Relaxed structures from a DFT study of Ir on Zr's site in ZrSiO4 (I41/amd)

They can include metastable forms and reference structures, such as a clean host or a free molecule. Learned potentials proposed many of the starting structures, and made any amorphous part.

A periodic cell (IrO64Si16Zr15, charge -1), relaxed in DD-RSH-CAM:
96
Lattice="6.6226 -6.6226 5.988 6.6226 6.6226 5.988 -6.6226 -6.6226 5.988" pbc="T T T"
O -1.211 -1.66 2.666
O 1.211 -1.66 2.666
Si 0 -1.659 3.733
Zr 3.318 1.655 3.746
O 3.334 -2.865 4.162
O 3.334 -0.453 4.162
O 0 -2.865 4.814
O 0 -0.455 4.814
Zr 0.001 -4.96 5.253
Si 3.367 -1.659 5.252
O -4.516 -4.969 5.656
O -2.103 -4.965 5.671
O 2.103 -4.965 5.671
O 4.517 -4.969 5.656
O 2.103 1.646 5.671
O 4.516 1.649 5.656
O 2.116 -1.659 6.303
O 4.539 -1.659 6.349
Si -3.318 -4.968 6.739
Si 3.319 -4.968 6.739
Zr 0 -1.658 6.723
Si 3.318 1.649 6.739
Zr 6.623 4.964 6.725
O 0 -3.748 7.143
O 0 -6.159 7.175
O 6.623 -6.151 7.172
O 6.624 -3.724 7.185
Ir 6.624 -1.659 7.223
O 6.623 0.407 7.184
O 6.623 2.832 7.173
O -3.318 -6.177 7.814
O 3.318 -6.177 7.814
O -3.319 -3.762 7.814
O 3.319 -3.762 7.814
O 3.319 0.443 7.815
O 3.319 2.858 7.814
Zr -3.304 -8.283 8.235
Zr 3.304 -8.282 8.236
Si 0 -4.944 8.24
Si 6.623 -4.945 8.245
Zr 3.29 -1.66 8.207
Si 6.623 1.626 8.246
O -1.209 -8.282 8.62
O 1.209 -8.282 8.62
O -1.202 -1.66 8.644
O 1.203 -1.66 8.645
O 5.376 -1.66 8.779
O 7.87 -1.66 8.78
O 5.417 -4.957 9.33
O 7.83 -4.957 9.331
O -1.225 -4.905 9.286
O 1.226 -4.905 9.287
O 5.415 1.639 9.331
O 7.83 1.639 9.331
Si 0 -8.283 9.73
Zr 3.306 -4.967 9.733
Si 0 -1.66 9.739
Zr 9.942 1.65 9.735
Zr 3.303 1.65 9.734
Si 6.622 -1.66 9.835
O 3.289 -9.488 10.151
O 3.289 -7.076 10.151
O 3.3 -2.868 10.155
O 9.945 -2.868 10.156
O 3.301 -0.45 10.155
O 9.945 -0.45 10.155
O 0 -9.609 10.599
O 0 -6.955 10.597
O 0 -2.865 10.817
O 0 -0.453 10.816
O 6.623 -2.876 10.867
O 6.623 -0.442 10.867
Zr 0 -11.52 11.217
Si 3.255 -8.282 11.24
Zr -0.001 -5.043 11.215
Zr 6.622 -4.983 11.242
Si 3.304 -1.659 11.228
Si 9.942 -1.659 11.228
O 2.106 -4.973 11.643
O 4.519 -4.977 11.659
O 2.083 -8.282 12.338
O 4.505 -8.282 12.291
O 2.101 -1.659 12.309
O 4.516 -1.659 12.299
O 8.73 -1.659 12.299
O 11.144 -1.659 12.309
Si 3.305 -4.974 12.727
Zr 6.623 -1.66 12.776
O 6.623 -6.193 13.131
O 6.623 -3.782 13.162
O 3.303 -6.179 13.803
O 3.304 -3.765 13.803
Zr 3.334 -8.282 14.197
Si 6.623 -4.996 14.228
O 5.398 -5.036 15.275
O 7.847 -5.036 15.275

A periodic cell (IrO64Si16Zr15, charge -2, net moment 1 μB), relaxed in DD-RSH-CAM:
96
Lattice="6.6226 -6.6226 5.988 6.6226 6.6226 5.988 -6.6226 -6.6226 5.988" pbc="T T T"
O -1.228 -1.659 2.67
O 1.194 -1.659 2.667
Si -0.019 -1.659 3.738
Zr 3.326 1.658 3.753
O 3.274 -2.866 4.149
O 3.275 -0.452 4.148
O -0.028 -2.878 4.795
O -0.028 -0.44 4.795
Si 3.24 -1.659 5.24
Zr -0.003 -4.969 5.252
O -4.504 -4.969 5.651
O -2.099 -4.955 5.672
O 2.102 -4.972 5.674
O 4.519 -4.942 5.669
O 4.519 1.623 5.669
O 2.102 1.653 5.674
O 1.976 -1.659 6.256
O 4.347 -1.659 6.37
Si -3.313 -4.96 6.741
Si 3.315 -4.965 6.742
Zr -0.029 -1.659 6.742
Si 3.315 1.647 6.742
Zr 6.616 4.963 6.733
O -0.008 -3.757 7.146
O 6.702 -3.755 7.148
O 6.703 0.436 7.148
O 0.001 -6.165 7.183
O 6.623 -6.173 7.187
Ir 6.797 -1.659 7.162
O 6.623 2.855 7.187
O -3.318 -6.172 7.81
O 3.319 -6.179 7.811
O -3.314 -3.759 7.824
O 3.293 -3.771 7.827
O 3.293 0.453 7.828
O 3.319 2.861 7.811
Zr -3.317 -8.282 8.233
Zr 3.293 -8.282 8.233
Si 0 -4.949 8.244
Si 6.641 -4.943 8.235
Zr 3.334 -1.659 8.195
Si 6.641 1.625 8.234
O -1.227 -8.282 8.62
O 1.201 -8.282 8.612
O -1.206 -1.659 8.661
O 1.207 -1.659 8.66
O 5.384 -1.659 8.772
O 8.041 -1.66 9.075
O -1.225 -4.915 9.289
O 1.225 -4.909 9.291
O 5.421 -4.938 9.309
O 7.836 -4.947 9.335
O 5.421 1.62 9.309
O 7.835 1.629 9.335
Si -0.012 -8.282 9.723
Zr 3.307 -4.959 9.732
Si 0.005 -1.659 9.747
Zr 3.307 1.641 9.732
Zr 9.948 1.647 9.741
Si 6.626 -1.659 9.82
O 3.296 -9.49 10.145
O 3.296 -7.074 10.144
O 3.305 -2.877 10.171
O 10.036 -2.892 10.198
O 3.305 -0.441 10.171
O 10.036 -0.426 10.197
O -0.006 -9.613 10.581
O -0.006 -6.95 10.58
O -0.001 -2.869 10.823
O -0.001 -0.449 10.823
O 6.566 -2.877 10.887
O 6.566 -0.442 10.887
Zr 0.008 -11.508 11.231
Si 3.293 -8.282 11.231
Zr 0.008 -5.055 11.232
Zr 6.619 -4.972 11.239
Si 3.302 -1.659 11.228
Si 9.96 -1.659 11.234
O 2.118 -4.972 11.639
O 4.524 -4.987 11.66
O 2.144 -8.281 12.343
O 4.536 -8.282 12.273
O 2.097 -1.659 12.31
O 4.499 -1.659 12.314
O 8.731 -1.659 12.287
O 11.144 -1.659 12.336
Si 3.31 -4.981 12.729
Zr 6.608 -1.659 12.762
O 6.615 -6.184 13.134
O 6.624 -3.776 13.171
O 3.308 -6.182 13.812
O 3.305 -3.769 13.797
Zr 3.304 -8.282 14.241
Si 6.623 -4.992 14.232
O 5.397 -5.025 15.278
O 7.848 -5.031 15.279

A periodic cell (IrO64Si16Zr15, charge -3), relaxed in DD-RSH-CAM:
96
Lattice="6.6226 -6.6226 5.988 6.6226 6.6226 5.988 -6.6226 -6.6226 5.988" pbc="T T T"
O -1.223 -1.606 2.72
O 1.223 -1.606 2.72
Si 0 -1.608 3.776
Zr 3.32 1.668 3.761
O 3.322 -2.868 4.139
O 3.331 -0.445 4.184
O 0.001 -0.395 4.847
O 0 -2.813 4.853
Si 3.334 -1.677 5.242
Zr 0.001 -4.921 5.257
O -4.527 -4.932 5.673
O -2.112 -4.947 5.687
O 2.113 -4.946 5.687
O 4.528 -4.933 5.673
O 2.117 1.647 5.676
O 4.515 1.697 5.656
Ir 6.624 -1.955 6.109
O 4.552 -1.789 6.282
O 2.126 -1.634 6.317
Si 3.327 1.649 6.746
Si -3.322 -4.948 6.753
Si 3.324 -4.948 6.752
Zr 0 -1.545 6.795
Zr 6.623 5.024 6.757
O 6.624 -3.785 7.107
O 6.623 0.641 7.127
O 6.623 -6.18 7.247
O 0.002 -6.112 7.155
O 0.001 -3.708 7.18
O 6.623 3.016 7.24
O -3.334 -6.163 7.819
O 3.334 -6.163 7.819
O -3.308 -3.757 7.841
O 3.31 -3.757 7.841
O 3.412 0.429 7.792
O 3.291 2.857 7.818
Zr -3.289 -8.267 8.248
Zr 3.29 -8.267 8.25
Zr 3.416 -1.655 8.246
Si 0.001 -4.922 8.252
Si 6.623 -4.92 8.254
Si 6.623 1.75 8.253
O -1.223 -8.173 8.636
O 1.224 -8.18 8.638
O -1.212 -1.618 8.67
O 1.212 -1.618 8.67
O 5.309 -1.653 8.868
O 7.936 -1.655 8.868
O -1.221 -4.942 9.304
O 1.222 -4.942 9.304
O 5.411 -4.908 9.331
O 7.836 -4.908 9.331
O 5.417 1.72 9.345
O 7.828 1.721 9.345
O -0.01 -10.086 9.666
Si -0.001 -8.43 9.741
Zr 3.304 -4.954 9.75
Zr 3.293 1.624 9.729
Zr 9.953 1.623 9.727
Si 0 -1.614 9.753
Si 6.623 -1.624 9.757
O 3.303 -9.491 10.128
O 3.291 -7.067 10.172
O 3.263 -2.872 10.191
O 9.983 -2.872 10.191
O 3.298 -0.435 10.198
O 9.946 -0.435 10.199
O 0.001 -7.041 10.713
O 0 -2.838 10.817
O 6.623 -0.401 10.85
O 6.623 -2.823 10.873
O 0.001 -0.427 10.87
Zr 0.001 -11.491 11.226
Si 3.29 -8.3 11.23
Si 3.303 -1.655 11.246
Si 9.943 -1.655 11.246
Zr 0.001 -5.011 11.288
Zr 6.623 -4.914 11.306
O 2.108 -4.925 11.644
O 4.506 -4.977 11.665
O 2.072 -8.412 12.27
O 4.498 -8.255 12.305
O 2.111 -1.644 12.34
O 4.514 -1.648 12.314
O 8.732 -1.649 12.315
O 11.135 -1.644 12.34
Si 3.296 -4.974 12.734
Zr 6.622 -1.602 12.747
O 6.622 -3.718 13.141
O 6.625 -6.073 13.154
O 3.208 -6.195 13.78
O 3.334 -3.766 13.806
Zr 3.208 -8.277 14.234
Si 6.621 -4.826 14.359
O 5.308 -5.288 15.233
O 7.936 -5.278 15.236

A periodic cell (IrO64Si16Zr15, charge +1, net moment 2 μB), relaxed in DD-RSH-CAM:
96
Lattice="6.6226 -6.6226 5.988 6.6226 6.6226 5.988 -6.6226 -6.6226 5.988" pbc="T T T"
O -1.211 -1.661 2.663
O 1.211 -1.661 2.663
Si 0 -1.664 3.731
Zr 3.325 1.648 3.751
O 3.388 -2.867 4.187
O 3.396 -0.454 4.184
O 0 -2.863 4.818
O -0.001 -0.466 4.826
Zr 0 -4.959 5.255
Si 3.453 -1.66 5.26
O -4.529 -4.964 5.663
O -2.11 -4.959 5.666
O 2.11 -4.96 5.666
O 4.529 -4.964 5.663
O 2.108 1.641 5.669
O 4.524 1.648 5.658
O 2.222 -1.658 6.329
O 4.701 -1.661 6.361
Si -3.323 -4.962 6.742
Si 3.322 -4.963 6.742
Zr 0.002 -1.663 6.698
Si 3.322 1.645 6.742
Zr 6.623 4.957 6.732
O 6.622 -6.098 7.146
O 0 -3.732 7.13
Ir 6.626 -1.697 7.119
O 6.623 2.753 7.148
O 0 -6.152 7.167
O 6.623 -3.65 7.19
O 6.623 0.283 7.176
O -3.314 -6.169 7.826
O 3.315 -6.169 7.826
O -3.347 -3.743 7.81
O 3.346 -3.743 7.811
O 3.334 0.428 7.813
O 3.321 2.851 7.826
Zr -3.29 -8.282 8.241
Zr 3.29 -8.283 8.24
Si 0 -4.931 8.225
Si 6.623 1.571 8.24
Si 6.623 -4.936 8.256
Zr 3.234 -1.658 8.256
O -1.203 -8.303 8.626
O 1.203 -8.303 8.627
O -1.194 -1.659 8.64
O 1.195 -1.659 8.64
O 5.453 -1.662 8.685
O 7.794 -1.661 8.687
O -1.222 -4.874 9.279
O 1.221 -4.874 9.279
O 5.414 -4.942 9.322
O 7.831 -4.943 9.322
O 5.417 1.596 9.316
O 7.829 1.596 9.316
Si 0 -8.263 9.734
Zr 3.295 -4.975 9.74
Si 0.001 -1.653 9.744
Zr 3.307 1.657 9.739
Zr 9.939 1.657 9.739
Si 6.623 -1.664 9.849
O 3.321 -2.857 10.148
O 9.926 -2.857 10.149
O 3.314 -0.459 10.149
O 9.934 -0.459 10.149
O 3.235 -9.49 10.175
O 3.227 -7.077 10.172
O 0 -6.93 10.593
O -0.001 -9.52 10.727
O 0 -2.853 10.822
O 6.623 -2.884 10.848
O 0 -0.445 10.812
O 6.622 -0.445 10.852
Zr 0 -11.549 11.186
Si 3.17 -8.282 11.248
Zr 0.001 -5.008 11.175
Zr 6.624 -4.989 11.249
Si 3.307 -1.658 11.239
Si 9.939 -1.658 11.24
O 2.099 -4.975 11.646
O 4.516 -4.982 11.657
O 1.918 -8.283 12.346
O 4.399 -8.28 12.318
O 2.099 -1.66 12.311
O 4.519 -1.659 12.308
O 8.727 -1.658 12.308
O 11.148 -1.66 12.311
Si 3.301 -4.978 12.73
Zr 6.623 -1.662 12.795
O 6.623 -6.208 13.138
O 6.622 -3.791 13.144
O 3.289 -6.195 13.801
O 3.302 -3.772 13.814
Zr 3.39 -8.282 14.246
Si 6.623 -4.996 14.217
O 5.41 -5.012 15.284
O 7.835 -5.012 15.285

A periodic cell (IrO64Si16Zr15, charge +2, net moment 3 μB), relaxed in DD-RSH-CAM:
96
Lattice="6.6226 -6.6226 5.988 6.6226 6.6226 5.988 -6.6226 -6.6226 5.988" pbc="T T T"
O -1.201 -1.659 2.667
O 1.21 -1.659 2.674
Si 0.003 -1.663 3.75
Zr 3.322 1.645 3.756
O 3.389 -2.869 4.193
O 3.404 -0.457 4.196
O 0 -2.869 4.826
O 0 -0.458 4.833
Zr -0.001 -4.975 5.243
Si 3.434 -1.665 5.27
O -4.54 -4.952 5.674
O -2.111 -4.971 5.658
O 2.11 -4.97 5.656
O 4.535 -4.968 5.674
O 2.105 1.646 5.66
O 4.523 1.661 5.667
O 2.209 -1.661 6.332
O 4.667 -1.673 6.409
Si -3.318 -4.963 6.744
Si 3.314 -4.972 6.745
Ir 6.723 -1.757 6.747
Zr 0.019 -1.661 6.719
Si 3.312 1.651 6.744
Zr 6.624 4.945 6.769
O 6.622 -6.089 7.142
O -0.002 -3.747 7.148
O 6.646 -3.647 7.113
O 6.636 0.297 7.077
O 0.003 -6.174 7.166
O 6.624 2.756 7.156
O -3.311 -6.171 7.83
O 3.313 -6.181 7.827
O 3.311 -3.761 7.819
O -3.33 -3.742 7.814
O 3.303 0.44 7.821
O 3.317 2.858 7.827
Zr -3.307 -8.282 8.245
Zr 3.311 -8.285 8.234
Si 0 -4.953 8.229
Si 6.629 -4.918 8.249
Si 6.628 1.53 8.218
Zr 3.26 -1.662 8.259
O 1.188 -1.662 8.643
O 7.69 -1.617 8.554
O -1.203 -8.293 8.654
O 1.209 -8.317 8.664
O -1.205 -1.661 8.659
O 5.336 -1.692 8.742
O -1.207 -4.937 9.31
O 1.204 -4.94 9.311
O 5.417 -4.909 9.299
O 7.837 -4.925 9.302
O 5.42 1.559 9.291
O 7.832 1.575 9.295
Si -0.001 -8.242 9.709
Zr 3.3 -4.959 9.739
Si 0.002 -1.66 9.738
Zr 3.318 1.641 9.732
Zr 9.926 1.661 9.737
Si 6.579 -1.658 9.766
O 9.909 -2.852 10.147
O 3.266 -9.497 10.174
O 3.25 -7.076 10.176
O 3.28 -2.865 10.166
O 3.277 -0.452 10.166
O 9.922 -0.46 10.151
O 0.032 -6.995 10.731
O 6.657 -2.868 10.812
O 0.003 -2.847 10.832
O 0.002 -0.454 10.817
O 6.633 -0.456 10.822
O -0.042 -9.349 10.923
Zr -0.003 -11.661 11.19
Si 3.259 -8.288 11.226
Zr 6.625 -4.97 11.242
Zr 0.003 -4.916 11.219
Si 3.293 -1.659 11.247
Si 9.933 -1.658 11.246
O 4.522 -4.973 11.65
O 2.101 -4.971 11.657
O 4.429 -8.281 12.334
O 2.088 -1.657 12.329
O 4.514 -1.662 12.31
O 8.733 -1.655 12.326
O 11.155 -1.661 12.307
O 1.987 -8.306 12.362
Si 3.313 -4.974 12.731
Zr 6.625 -1.663 12.731
O 6.619 -3.769 13.138
O 6.624 -6.191 13.158
O 3.308 -6.195 13.802
O 3.311 -3.77 13.82
Si 6.622 -4.97 14.218
Zr 3.38 -8.279 14.274
O 5.423 -4.959 15.313
O 7.816 -4.945 15.316

A periodic cell (IrO64Si16Zr15, charge -2, atomic moments summing to 1 μB), relaxed in r2SCAN:
96
Lattice="6.6226 -6.6226 5.988 6.6226 6.6226 5.988 -6.6226 -6.6226 5.988" pbc="T T T"
O -1.226 -1.634 2.688
O 1.233 -1.634 2.688
Si 0.004 -1.641 3.744
Zr 3.323 1.663 3.74
O 3.346 -2.879 4.144
O 3.346 -0.437 4.168
O 0.003 -2.865 4.81
O 0.004 -0.418 4.805
Zr 0.003 -4.968 5.236
Si 3.344 -1.67 5.237
O -4.528 -4.959 5.653
O -2.094 -4.958 5.666
O 2.1 -4.959 5.666
O 4.535 -4.958 5.653
O 2.094 1.649 5.667
O 4.524 1.674 5.651
Ir 6.626 -1.804 6.305
O 2.1 -1.656 6.279
O 4.536 -1.72 6.332
Si -3.316 -4.962 6.733
Si 3.323 -4.963 6.732
Zr 0.003 -1.65 6.734
Si 3.319 1.652 6.732
Zr 6.625 4.993 6.737
O 6.626 -3.758 7.12
O 6.626 0.551 7.107
O 0.002 -6.168 7.151
O 6.627 -6.184 7.191
O 0.004 -3.741 7.153
O 6.627 2.966 7.208
O -3.325 -6.189 7.797
O 3.331 -6.189 7.797
O -3.302 -3.759 7.817
O 3.308 -3.759 7.817
O 3.339 0.435 7.799
O 3.312 2.877 7.797
Zr -3.303 -8.275 8.226
Zr 3.311 -8.274 8.224
Si 0.004 -4.957 8.232
Si 6.626 -4.926 8.226
Zr 3.386 -1.66 8.235
Si 6.626 1.689 8.223
O -1.224 -8.214 8.598
O 1.231 -8.213 8.598
O -1.217 -1.652 8.641
O 1.224 -1.652 8.641
O 5.287 -1.656 8.872
O 7.967 -1.657 8.875
O -1.223 -4.954 9.289
O 1.23 -4.955 9.289
O 5.406 -4.943 9.309
O 7.846 -4.942 9.31
O 5.409 1.679 9.315
O 7.843 1.679 9.315
Si 0.003 -8.282 9.668
Zr 3.307 -4.962 9.728
Si 0.004 -1.659 9.715
Si 6.626 -1.647 9.727
Zr 3.31 1.641 9.718
Zr 9.942 1.641 9.719
O 3.284 -9.501 10.132
O 3.285 -7.062 10.156
O 3.246 -2.893 10.177
O 10.007 -2.892 10.177
O 3.257 -0.419 10.18
O 9.997 -0.42 10.179
O 0.004 -9.732 10.366
O 0.004 -7.002 10.688
O 0.003 -2.871 10.799
O 6.624 -2.867 10.841
O 0.004 -0.443 10.804
O 6.625 -0.422 10.83
Zr 0.003 -11.589 11.211
Si 3.286 -8.293 11.226
Zr 6.626 -4.946 11.224
Si 3.294 -1.657 11.219
Si 9.958 -1.656 11.22
Zr 0.004 -4.978 11.265
O 2.106 -4.949 11.639
O 4.536 -4.974 11.655
O 2.092 -8.344 12.319
O 4.53 -8.28 12.267
O 4.521 -1.658 12.279
O 8.73 -1.659 12.278
O 2.091 -1.649 12.314
O 11.162 -1.649 12.314
Si 3.31 -4.971 12.72
Zr 6.626 -1.642 12.698
O 6.627 -6.186 13.109
O 6.627 -3.749 13.174
O 3.29 -6.188 13.788
O 3.318 -3.746 13.785
Zr 3.244 -8.282 14.22
Si 6.627 -4.996 14.216
O 5.381 -5.089 15.246
O 7.872 -5.089 15.246
